Relaxed structures from a DFT study of interstitial N in HfZrO4 (Cmmm)

They can include metastable forms and reference structures, such as a clean host or a free molecule. Learned potentials proposed many of the starting structures, and made any amorphous part.

A periodic cell (Hf12NO48Zr12, atomic moments summing to 0.7 μB), relaxed in r2SCAN:
73
Lattice="6.855 -6.8707 0 -6.855 -6.8707 0 0 0 -9.7154" pbc="T T T"
O -1.368 -10.28 -9.668
O 1.323 -10.243 -9.706
Hf 3.408 -10.224 -9.707
O -4.793 -6.922 -9.706
O -2.088 -6.919 -9.697
Hf -0.004 -6.866 -9.703
O 4.755 -6.863 -9.705
Hf 6.834 -6.865 -9.709
Hf 3.407 -3.454 -9.705
O -1.36 -3.377 -9.699
O -3.435 -4.783 -8.166
O 0.049 -12.384 -8.12
Zr 0.002 -10.279 -8.075
O -3.442 -8.979 -8.084
O 3.417 -8.985 -8.069
O -0.004 -8.174 -8.068
Zr -3.449 -6.91 -8.099
Zr 3.425 -6.861 -8.087
O 0.016 -5.535 -8.108
O 3.362 -4.735 -8.093
Zr 0.019 -3.417 -8.1
O -0.032 -1.301 -8.064
Hf -3.422 -3.594 -6.574
Hf -0.022 -13.679 -6.478
Hf -3.43 -10.29 -6.476
O -1.346 -10.282 -6.452
O -4.776 -6.82 -6.467
O -2.096 -6.842 -6.471
Hf -0.005 -6.832 -6.469
O 2.068 -6.831 -6.47
O 4.793 -6.622 -6.545
O -1.331 -3.56 -6.528
O 1.341 -3.387 -6.458
O 1.371 -10.286 -6.448
O 3.903 -8.77 -5.382
Zr 3.428 -6.745 -4.875
O -0.022 -5.511 -4.859
O -3.438 -4.728 -4.859
Zr -0.039 -3.398 -4.873
O -0.041 -1.284 -4.867
O 0.002 -12.38 -4.847
Zr 0.001 -10.269 -4.824
O -3.439 -8.953 -4.842
O 0.014 -8.157 -4.825
Zr -3.436 -6.895 -4.848
O 3.391 -4.678 -4.846
N 3.037 -8.782 -4.333
Hf -0.018 -13.697 -3.232
O 1.302 -10.43 -3.17
O -1.373 -10.267 -3.237
O -4.78 -6.822 -3.223
O -2.104 -6.801 -3.223
Hf 0.007 -6.803 -3.222
O 4.766 -6.809 -3.244
O 2.041 -6.614 -3.166
O -1.406 -3.441 -3.246
O 1.308 -3.406 -3.238
Hf 3.391 -3.434 -3.214
Hf -3.471 -3.662 -3.123
O -0.035 -12.404 -1.587
Zr -0.054 -10.289 -1.591
O -3.444 -8.984 -1.61
O 3.41 -9 -1.625
O 0.002 -8.171 -1.637
Zr -3.432 -6.917 -1.591
Zr 3.403 -6.884 -1.64
O -0.074 -5.514 -1.574
O 3.461 -4.739 -1.597
Zr -0.043 -3.408 -1.618
O -0.027 -1.3 -1.634
O -3.459 -4.804 -1.475
O 2.074 -6.866 -0.007
O 1.332 -3.409 -0.028
